Orthorhombic MnGaB3O7 from first principles

The starting structure is that of CaAlB3O7 (Cmme), with Ca replaced by Mn, and Al replaced by Ga.

Method
VASP relaxed the atoms and the lattice in PBE+U, with PBE PAW potentials (B, O, Mn_pv, Ga_d), a 520 eV cutoff, Gaussian smearing of 0.05 eV, U = 3.9 eV on Mn d and 4×4×5 k-points along the computed cell's own vectors. r2SCAN was run once at that geometry, with no U, from the same starting spins. The spins are collinear and spin–orbit coupling is left out, so no moment has an orbital part. An atom's moment is the part within a sphere round it, so the atoms' moments needn't add up to the cell's. In a test, such moments on V to Ni lay typically 0.2 to 0.4 μB from measured ordered moments. In a test, a search of spin orders like the one below ended with antiparallel spins for three in four known antiferromagnets, and with parallel ones for seven in eight ferromagnets.

Computing times, on virtual CPUs of a shared server
Method | k-points | Work | Runs | Total CPU time
PBE+U (VASP) | 4×4×5 | 1 cell of 24 atoms, relaxed | 4 | 74 min
r2SCAN (VASP) | 4×4×5 | 1 cell of 24 atoms, fixed geometry | 1 | 33 min
A total includes any relaxation, mostly from another method's geometry, and further runs for band edges, spin states, other properties or references, whose cells and meshes can differ.

A machine-learned potential finds that the relaxed structure, once disturbed, distorts and gains about 21 meV per atom or more. The PBE+U formation energy is against the pure elements, each relaxed by the same method but with no U on Mn. It includes the fitted corrections of Wang et al. (2021) that the Materials Project uses: −0.687 eV for each O and −1.668 eV for each Mn. In a test on known compounds, such values lay typically 0.05 eV per atom from measured enthalpies, and over 0.18 in one case of ten. It doesn't show whether the crystal is stable against other compounds.

Structure
The crystal is orthorhombic (Cmme). Its 24-atom cell in fractional coordinates:
a, b, c = 7.133, 7.133, 4.488 Å; α, β, γ = 90°, 90°, 112.48°
B 0.861 0.139 0.4571
B 0.361 0.639 0.5429
B 0.25 0.25 0.5
B 0.639 0.361 0.4571
B 0.139 0.861 0.5429
B 0.75 0.75 0.5
O 0.1386 0.8614 0.2278
O 0.6386 0.3614 0.7722
O 0.2757 0.4268 0.6921
O 0.5732 0.7243 0.6921
O 0.2243 0.0732 0.6921
O 0.7243 0.5732 0.3079
O 0.9268 0.7757 0.6921
O 0.8614 0.1386 0.7722
O 0.4268 0.2757 0.3079
O 0.75 0.25 0.3171
O 0.25 0.75 0.6829
O 0.7757 0.9268 0.3079
O 0.0732 0.2243 0.3079
O 0.3614 0.6386 0.2278
Mn 0 0.5 0
Mn 0.5 0 0
Ga 0.5 0.5 0
Ga 0 0 0

Spin moments in μB, in the same order of atoms:
PBE+U: 0.00 0.00 0.00 0.00 0.00 0.00 0.00 0.00 0.01 −0.01 −0.01 0.01 0.01 0.00 −0.01 0.00 0.00 −0.01 0.01 0.00 4.69 −4.69 0.00 0.00
r2SCAN: 0.00 0.00 0.00 0.00 0.00 0.00 0.00 0.00 0.01 −0.01 −0.01 0.01 0.01 0.00 −0.01 0.00 0.00 −0.01 0.01 0.00 4.64 −4.64 0.00 0.00

Results
Net spin moment of the 24-atom cell: PBE+U gives 0.00 μB, r2SCAN gives 0.00 μB
Formation energy: PBE+U gives −2.532 eV/atom
Volume: PBE+U gives 8.79 Å³ per atom

In PBE+U the state given has antiparallel spins that cancel, and a gap at the computed k-points. Its spins started with sizes of 5 μB on Mn. The crystal was first relaxed from a start with parallel spins, and one other pattern of signs was then tried at that geometry. That lay 1 meV per atom of Mn below the first state, so it was relaxed in its turn and is the one given. The first had parallel spins, with a net moment of 10.00 μB for this cell. So small a difference leaves the true order open. The relaxation kept the symmetry of the atoms and their starting spins. Any distortions of under 0.02 Å were then averaged out.